Relaxed structures: SnSi2CGe2

Hydrostatic pressure was applied to SnSi2CGe2. The atoms and the lattice relaxed at each pressure.

SnSi2CGe2 (P3m1), unstable to distortion according to a learned potential, relaxed in PBEsol (VASP):
{"group": "P3m1", "cell": {"a": 3.665, "c": 19.584}, "sites": [["C", "1a", 0, 0, 0.7157], ["C", "1b", "1/3", "2/3", 0.8367], ["Ge", "1a", 0, 0, 0.2302], ["Ge", "1b", "1/3", "2/3", 0.3987], ["Ge", "1c", "2/3", "1/3", 0.0229], ["Ge", "1c", "2/3", "1/3", 0.5679], ["Si", "1a", 0, 0, 0.3508], ["Si", "1a", 0, 0, 0.8117], ["Si", "1b", "1/3", "2/3", 0.5203], ["Si", "1c", "2/3", "1/3", 0.6896], ["Sn", "1b", "1/3", "2/3", 0.9492], ["Sn", "1c", "2/3", "1/3", 0.1563]]}

SnSi2CGe2 (P3m1), at 2 GPa, relaxed in PBEsol (VASP):
{"group": "P3m1", "cell": {"a": 3.05, "c": 25.078}, "sites": [["C", "1a", 0, 0, 0.7233], ["C", "1b", "1/3", "2/3", 0.8226], ["Ge", "1a", 0, 0, 0.2423], ["Ge", "1b", "1/3", "2/3", 0.421], ["Ge", "1c", "2/3", "1/3", 0.0221], ["Ge", "1c", "2/3", "1/3", 0.602], ["Si", "1a", 0, 0, 0.3417], ["Si", "1a", 0, 0, 0.8002], ["Si", "1b", "1/3", "2/3", 0.5274], ["Si", "1c", "2/3", "1/3", 0.6997], ["Sn", "1b", "1/3", "2/3", 0.913], ["Sn", "1c", "2/3", "1/3", 0.1347]]}

SnSi2CGe2 (P3m1), at 8 GPa, relaxed in PBEsol (VASP):
{"group": "P3m1", "cell": {"a": 2.975, "c": 24.873}, "sites": [["C", "1a", 0, 0, 0.7267], ["C", "1b", "1/3", "2/3", 0.8267], ["Ge", "1a", 0, 0, 0.2385], ["Ge", "1b", "1/3", "2/3", 0.4186], ["Ge", "1c", "2/3", "1/3", 0.0223], ["Ge", "1c", "2/3", "1/3", 0.6046], ["Si", "1a", 0, 0, 0.3371], ["Si", "1a", 0, 0, 0.803], ["Si", "1b", "1/3", "2/3", 0.5211], ["Si", "1c", "2/3", "1/3", 0.702], ["Sn", "1b", "1/3", "2/3", 0.9158], ["Sn", "1c", "2/3", "1/3", 0.1336]]}
